Crystal record: Tl6Al2Ga4S3Se9 (Cm)

This crystal was built from In2Ga2SSe3 (P3m1; itself made from GaSe by substitution) by replacing In by Tl, then replacing 33.3% of the Ga by Al in an ordered pattern.

Our DFT code relaxed the cell in PBE+D3(BJ), with our DFT code's soft PAW datasets, plane waves to 420 eV, Gaussian smearing of 0.02 eV. That geometry also served for the hybrid HSE06@PBE (GPAW).

Computing times, on virtual CPUs of a shared Intel Xeon (Granite Rapids) server
Method | k-points | One run
PBE+D3(BJ) (our DFT code) | 4×4×1 | 2.3 min on 2 CPUs
r2SCAN+D3(BJ) (our DFT code) | 4×4×1 | 93 s on 2 CPUs
HSE06@PBE (GPAW) | 2×2×1 | not given
One run is the wall time to compute the 24-atom cell from scratch, at fixed geometry with those k-points, plus any analysis of its bands, orbitals and charges, which differs between methods.

Spin-orbit coupling is left out of the properties listed below, though the crystal holds Tl. The formation energy's elemental references include the S8 molecule.

Monoclinic, Cm (No. 8), with a = 6.743 Å, b = 11.680 Å, c = 16.437 Å, β = 90.0°
S 2a (0.008, 0, 0.5943), 4b (0.496, 0.1628, 0.5936)
Al 2a (0.334, 0, 0.8417), 2a (0.000, 0, 0.1561)
Ga 4b (0.333, 0.3330, 0.8292), 4b (0.000, 0.3332, 0.1686)
Se 2a (0.323, 0, 0.4138), 4b (0.338, 0.3383, 0.4137), 2a (0.999, 0, 0.9006), 4b (0.001, 0.3327, 0.9010), 2a (0.334, 0, 0.0966), 4b (0.333, 0.3327, 0.0965)
Tl 2a (0.000, 0, 0.3160), 4b (0.500, 0.1666, 0.3292), 2a (0.334, 0, 0.6810), 4b (0.333, 0.3331, 0.6681)

Property | Method and value
Band gap (eV) | PBE+D3(BJ) gives 0.21, HSE06@PBE gives 0.83
Formation energy (eV/atom) | PBE+D3(BJ) gives −0.344
Volume per atom (Å³) | PBE+D3(BJ) gives 26.97

The PBE+D3(BJ) gap is so narrow that the bands may be crossed or inverted.

Its PBE+D3(BJ) energy of mixing from Tl2Ga2SSe3 and Tl2Al2SSe3 in the P3m1 structure is −4 meV/atom.